Relaxed structures: Ti3MoN2

Films of Ti3MoN2 with (100) faces were cut to different thicknesses. Each has the bulk's composition, and bare surfaces. Indices refer to the conventional cell of the ordered crystal (Imm2). On the tetragonal axes of the simpler crystal in which Ti and Mo aren't told apart, (100) is of the type {100}. The in-plane lattice was held at the bulk's, and all atoms relaxed.

The (100) surface of Ti3MoN2 (Imm2), 4.1 Å film, relaxed in r2SCAN (VASP):
12
Lattice="4.1745 0 0 0 8.5923 0 0 0 15.0661" pbc="T T F"
N 0 2.137 6.174
N 2.087 4.304 6.235
Ti 2.087 2.321 6.547
Ti 0 4.169 6.454
Ti 0 0.125 6.653
Mo 2.087 6.277 6.761
Mo 0 1.981 8.305
Ti 2.087 4.421 8.413
Ti 0 6.617 8.519
Ti 2.087 8.465 8.612
N 0 0.008 8.831
N 2.087 6.433 8.892

The (100) surface of Ti3MoN2 (Imm2), 4.1 Å film, relaxed in PBEsol (GPAW):
12
Lattice="4.1526 0 0 0 8.5427 0 0 0 15.0661" pbc="T T F"
N 0 2.122 6.206
N 2.076 4.291 6.249
Ti 2.076 2.309 6.537
Ti 0 4.15 6.47
Ti 0 0.097 6.657
Mo 2.076 6.252 6.763
Mo 0 1.981 8.303
Ti 2.076 4.368 8.409
Ti 0 6.58 8.529
Ti 2.076 8.421 8.596
N 0 0.02 8.817
N 2.076 6.393 8.86

The (100) surface of Ti3MoN2 (Imm2), 6.2 Å film, relaxed in r2SCAN (VASP):
18
Lattice="4.1745 0 0 0 8.5923 0 0 0 17.1323" pbc="T T F"
N 0 2.107 6.328
N 2.087 4.238 6.329
Ti 0 0.128 6.574
Ti 0 4.155 6.578
Mo 2.087 6.221 6.636
Ti 2.087 2.3 6.662
N 0 0.025 8.566
Ti 2.087 0.004 8.566
Mo 0 2.137 8.566
Ti 2.087 4.429 8.566
N 2.087 6.531 8.566
Ti 0 6.575 8.566
Ti 2.087 2.3 10.47
Mo 2.087 6.221 10.497
Ti 0 0.128 10.558
Ti 0 4.155 10.554
N 0 2.107 10.804
N 2.087 4.238 10.803

The (100) surface of Ti3MoN2 (Imm2), 6.2 Å film, relaxed in PBEsol (GPAW):
18
Lattice="4.1526 0 0 0 8.5427 0 0 0 17.1323" pbc="T T F"
N 0 2.107 6.366
N 2.076 4.227 6.352
Ti 0 0.122 6.584
Ti 0 4.134 6.599
Mo 2.076 6.197 6.645
Ti 2.076 2.288 6.669
N 0 0.023 8.566
Mo 0 2.092 8.566
Ti 2.076 4.398 8.566
Ti 0 6.539 8.566
N 2.076 6.478 8.566
Ti 2.076 8.529 8.566
Ti 0 0.122 10.548
Ti 2.076 2.288 10.464
Ti 0 4.134 10.533
Mo 2.076 6.197 10.488
N 0 2.107 10.766
N 2.076 4.227 10.78

The (100) surface of Ti3MoN2 (Imm2), 8.3 Å film, relaxed in r2SCAN (VASP):
24
Lattice="4.1745 0 0 0 8.5923 0 0 0 19.1984" pbc="T T F"
N 0 2.08 6.272
N 2.087 4.239 6.307
Ti 0 0.095 6.568
Ti 2.087 2.281 6.611
Ti 0 4.14 6.574
Mo 2.087 6.232 6.66
Mo 0 2.091 8.503
Ti 2.087 4.427 8.536
N 0 0.003 8.568
N 2.087 6.523 8.629
Ti 0 6.58 8.595
Ti 2.087 8.567 8.593
N 0 2.227 10.569
Ti 2.087 2.283 10.603
Ti 0 4.271 10.605
N 2.087 4.299 10.631
Ti 0 0.131 10.662
Mo 2.087 6.387 10.695
Mo 0 1.936 12.539
Ti 2.087 4.391 12.63
Ti 0 6.577 12.588
Ti 2.087 8.436 12.625
N 2.087 6.376 12.926
N 0 8.535 12.892

The (100) surface of Ti3MoN2 (Imm2), 8.3 Å film, relaxed in PBEsol (GPAW):
24
Lattice="4.1526 0 0 0 8.5427 0 0 0 19.1984" pbc="T T F"
N 0 2.084 6.322
N 2.076 4.236 6.346
Ti 0 0.092 6.589
Ti 2.076 2.274 6.625
Ti 0 4.124 6.606
Mo 2.076 6.216 6.677
Mo 0 2.057 8.52
N 0 0 8.58
Ti 2.076 4.386 8.553
Ti 0 6.541 8.609
N 2.076 6.469 8.631
Ti 2.076 8.505 8.597
Ti 0 0.115 10.645
N 0 2.197 10.567
Ti 2.076 2.27 10.589
Ti 0 4.234 10.601
N 2.076 4.272 10.619
Mo 2.076 6.329 10.678
Mo 0 1.945 12.521
Ti 2.076 4.363 12.61
Ti 0 6.545 12.574
Ti 2.076 8.395 12.593
N 2.076 6.355 12.877
N 0 8.507 12.852
